BAl3P3As (Pm)

BAl3P3As was built from GaAl3N3As (Pm; itself made from AlN by substitution) by replacing N by P, then replacing Ga by B.

Method
Our DFT code relaxed the cell in HSE06, with our DFT code's soft PAW datasets, plane waves to 420 eV, Gaussian smearing of 0.02 eV. That geometry also served for G0W0@HSE06 (VASP). A copy was also relaxed with r2SCAN (our DFT code).

Computing times, on virtual CPUs of a shared AMD EPYC server
Method | k-points | One run
HSE06 (our DFT code) | 4×6×4 | 68 s on 2 CPUs
r2SCAN (our DFT code) | 4×6×4 | 39 s on 1 CPU
r2SCAN+SOC (our DFT code) | 4×6×4 | 56 s on 1 CPU
mTASK (VASP) | 4×6×4 | not given
DD-RSH-CAM (our DFT code) | 2×4×2 | 44 s on 1 CPU
G0W0@HSE06 (VASP) | 2×4×2 | not given
evGW0@r2SCAN (VASP) | 2×4×2 | not given
One run is the wall time to compute the 8-atom cell from scratch, at fixed geometry with those k-points, plus any analysis of its bands, orbitals and charges, which differs between methods. One run of DD-RSH-CAM (our DFT code) leaves out the run for its permittivity.

The G0W0@HSE06 gap is rough, as its basis and k-mesh aren't fully converged. The formation energy's elemental references include orthorhombic P.

Structure
The crystal is monoclinic (Pm). Its primitive cell in POSCAR format:
BAl3P3As
1.0
6.1973 0 0.0449
0 -3.7016 0
0.0491 0 -6.5139
P Al B As
3 3 1 1
Direct
0.6106 0.5 0.8698
0.1125 0 0.6617
0.6076 0 0.3062
0.9909 0.5 0.8379
0.4927 0 0.6695
0.9929 0 0.3269
0.5063 0.5 0.1631
0.1665 0.5 0.165

Properties
Method | Band gap (eV) | Formation energy (eV/atom) | Volume per atom (Å³) | Harmonic-mean hole mass (m_e)
HSE06 | 1.41 | −0.433 | 18.68 | n/a
G0W0@HSE06 | 1.74 | n/a | n/a | n/a
r2SCAN | 0.99 | −0.442 | 18.77 | 0.37

In HSE06 the gap is direct. The self-consistent evGW0@r2SCAN in the program VASP gives a band gap of 1.65 eV. PBEsol in our DFT code disagrees on the formation energy, giving −0.311 eV/atom.

Stability
At 0 K, HSE06 finds no imaginary vibration at the zone centre.